Relaxed structures: GeSi2

Hydrostatic pressure was applied to GeSi2. The atoms and the lattice relaxed at each pressure.

GeSi2 (Imma), relaxed in PBEsol (GPAW):
{"group": "Imma", "cell": {"a": 3.901, "b": 11.705, "c": 5.515}, "sites": [["Ge", "4e", 0, 0.25, 0.6175], ["Si", "8h", 0, 0.0802, 0.3713]]}

GeSi2 (Imma), at 1.5 GPa, relaxed in PBEsol (GPAW):
{"group": "Imma", "cell": {"a": 3.879, "b": 11.64, "c": 5.484}, "sites": [["Ge", "4e", 0, 0.25, 0.3825], ["Si", "8h", 0, 0.0802, 0.6287]]}

GeSi2 (Imma), at 1.5 GPa, relaxed in LDA (VASP):
{"group": "Imma", "cell": {"a": 3.86, "b": 11.581, "c": 5.456}, "sites": [["Ge", "4e", 0, 0.25, 0.3827], ["Si", "8h", 0, 0.0802, 0.6287]]}

GeSi2 (Imma), at 3 GPa, relaxed in PBEsol (GPAW):
{"group": "Imma", "cell": {"a": 3.859, "b": 11.579, "c": 5.455}, "sites": [["Ge", "4e", 0, 0.25, 0.3826], ["Si", "8h", 0, 0.0802, 0.6288]]}

GeSi2 (Imma), at 3 GPa, relaxed in LDA (VASP):
{"group": "Imma", "cell": {"a": 3.841, "b": 11.522, "c": 5.428}, "sites": [["Ge", "4e", 0, 0.25, 0.3827], ["Si", "8h", 0, 0.0803, 0.6288]]}

GeSi2 (Imma), at 4.5 GPa, relaxed in PBEsol (GPAW):
{"group": "Imma", "cell": {"a": 3.841, "b": 11.523, "c": 5.428}, "sites": [["Ge", "4e", 0, 0.25, 0.3826], ["Si", "8h", 0, 0.0803, 0.6288]]}

GeSi2 (Imma), at 4.5 GPa, relaxed in LDA (VASP):
{"group": "Imma", "cell": {"a": 3.823, "b": 11.467, "c": 5.402}, "sites": [["Ge", "4e", 0, 0.25, 0.3828], ["Si", "8h", 0, 0.0803, 0.6288]]}

GeSi2 (Imma), at 6 GPa, relaxed in PBEsol (GPAW):
{"group": "Imma", "cell": {"a": 3.823, "b": 11.47, "c": 5.403}, "sites": [["Ge", "4e", 0, 0.25, 0.3827], ["Si", "8h", 0, 0.0803, 0.6288]]}
